Relaxed structures: GdO

In GdO, every Gd atom was replaced by Ag, Ce or Eu. Each began in the structure of GdO, and the atoms and the lattice relaxed within its symmetry.

AgO (R3m), unstable to distortion according to a learned potential, relaxed in PBEsol (VASP):
{"group": "R3m", "cell": {"a": 3.501, "c": 8.553}, "sites": [["Ag", "3a", 0, 0, 0.9997], ["O", "3a", 0, 0, 0.2503]]}

CeO (R3m), spin-polarized, not the ground state, relaxed in PBEsol (VASP):
{"group": "R3m", "cell": {"a": 3.828, "c": 18.757}, "sites": [["Ce", "3a", 0, 0, 0.4984], ["Ce", "3a", 0, 0, 0.9984], ["O", "3a", 0, 0, 0.1265], ["O", "3a", 0, 0, 0.6266]]}
